Relaxed structures: AlN

In AlN, one Al atom in 16 was replaced by Si, Ga or Ge. All runs used one cell of 32 atoms, in which the atoms and the lattice relaxed.

Si substituting for Al in AlN (P63/mmc), 1 in 16, relaxed in PBEsol (VASP):
{"group": "P-6m2", "cell": {"a": 6.61, "c": 8.255}, "sites": [["Al", "1b", 0, 0, 0.5], ["Al", "2i", "2/3", "1/3", 0.2439], ["Al", "3j", 0.01, 0.505, 0], ["Al", "3k", 0.5008, 0.0016, 0.5], ["Al", "6n", 0.1672, 0.3344, 0.251], ["N", "1e", "2/3", "1/3", 0], ["N", "1f", "2/3", "1/3", 0.5], ["N", "2g", 0, 0, 0.249], ["N", "3j", 0.1538, 0.3076, 0], ["N", "3k", 0.1667, 0.3333, 0.5], ["N", "6n", 0.0008, 0.5004, 0.2482], ["Si", "1a", 0, 0, 0]]}

Ga substituting for Al in AlN (P63/mmc), 1 in 16, relaxed in PBEsol (VASP):
{"group": "P-6m2", "cell": {"a": 6.605, "c": 8.347}, "sites": [["Al", "1b", 0, 0, 0.5], ["Al", "2i", "2/3", "1/3", 0.2508], ["Al", "3j", 0.5006, 0.0011, 0], ["Al", "3k", 0.5001, 0.0001, 0.5], ["Al", "6n", 0.167, 0.334, 0.2519], ["Ga", "1a", 0, 0, 0], ["N", "1e", "2/3", "1/3", 0], ["N", "1f", "2/3", "1/3", 0.5], ["N", "2g", 0, 0, 0.2567], ["N", "3j", 0.1692, 0.3384, 0], ["N", "3k", 0.1675, 0.3351, 0.5], ["N", "6n", 0.5003, 0.0006, 0.2503]]}

Ge substituting for Al in AlN (P63/mmc), 1 in 16, relaxed in PBEsol (VASP):
{"group": "P-6m2", "cell": {"a": 6.636, "c": 8.35}, "sites": [["Al", "1b", 0, 0, 0.5], ["Al", "2i", "2/3", "1/3", 0.2498], ["Al", "3j", 0.0015, 0.5008, 0], ["Al", "3k", 0.5006, 0.0011, 0.5], ["Al", "6n", 0.1681, 0.3362, 0.2535], ["Ge", "1a", 0, 0, 0], ["N", "1e", "2/3", "1/3", 0], ["N", "1f", "2/3", "1/3", 0.5], ["N", "2g", 0, 0, 0.2586], ["N", "3j", 0.1704, 0.3409, 0], ["N", "3k", 0.1679, 0.3358, 0.5], ["N", "6n", 0.5005, 0.001, 0.2506]]}
